Crystal record: In5NAs2Sb2 (R3m)

In5NAs2Sb2 was derived from Ga5NAs2Sb2 (R3m; itself made from GaAs by substitution) by replacing Ga by In.

How was it computed?
Our DFT code relaxed the cell in r2SCAN, with our DFT code's soft PAW datasets, plane waves to 500 eV, Gaussian smearing of 0.1 eV. A copy was also relaxed with the hybrid HSE06 (our DFT code), PBEsol (our DFT code) and the machine-learned potential MACE-MPA-0.

Computing times, on virtual CPUs of a shared AMD EPYC server
Method | k-points | One run
r2SCAN (our DFT code) | 8×8×8 | 4.1 min on 1 CPU
r2SCAN (VASP) | 8×8×8 | not given
PBEsol (our DFT code) | 8×8×8 | 2.8 min on 1 CPU
r2SCAN+SOC (our DFT code) | 8×8×8 | 3.4 min on 4 CPUs
MS1 (VASP) | 8×8×8 | not given
HSE06 (our DFT code) | 8×8×8 | 3.7 min on 16 CPUs
MACE-MPA-0 | n/a | under 1 s on 1 CPU
One run is the wall time to compute the 10-atom cell from scratch, at fixed geometry with those k-points, plus any analysis of its bands, orbitals and charges, which differs between methods.

A machine-learned potential finds that this structure, once disturbed, distorts and gains at least 53 meV per atom. HSE06 tends to make a metal's bands too wide and its moments too large, so a GGA is often nearer to measurement. The density of states is a broadened average over interpolated bands, and can be 20% or more from the value at the Fermi level itself.

What does the calculation predict?
Property | r2SCAN | HSE06 | PBEsol | MACE-MPA-0
Formation energy (eV/atom) | −0.058 | 0.008 | 0.088 | 0.045
Volume per atom (Å³) | 28.32 | 28.23 | 27.90 | 29.22
Bulk modulus (GPa) | n/a | n/a | n/a | 49
Density of states at E_F (states/eV per atom) | 0.14 | 0.11 | 0.17 | n/a

It has no band gap in r2SCAN. It has none in HSE06 either.

What is known of its stability?
At 0 K, MACE-MPA-0 finds it unstable, with imaginary vibration in a supercell of 40 atoms (down to 67i cm⁻¹).

Where are the atoms?
The crystal is trigonal (R3m). Its primitive cell in POSCAR format:
In5NAs2Sb2
1.0
4.2877 0 0
-2.1439 -3.7133 0
0 2.4755 -17.79
N In As Sb
1 5 2 2
Direct
0.2478 0.4955 0.7433
0.999 0.998 0.9971
0.3987 0.7974 0.1961
0.8077 0.6154 0.4231
0.2074 0.4148 0.6222
0.5896 0.1792 0.7689
0.0484 0.0967 0.1451
0.8565 0.7129 0.5694
0.4516 0.9033 0.3549
0.6434 0.2867 0.9301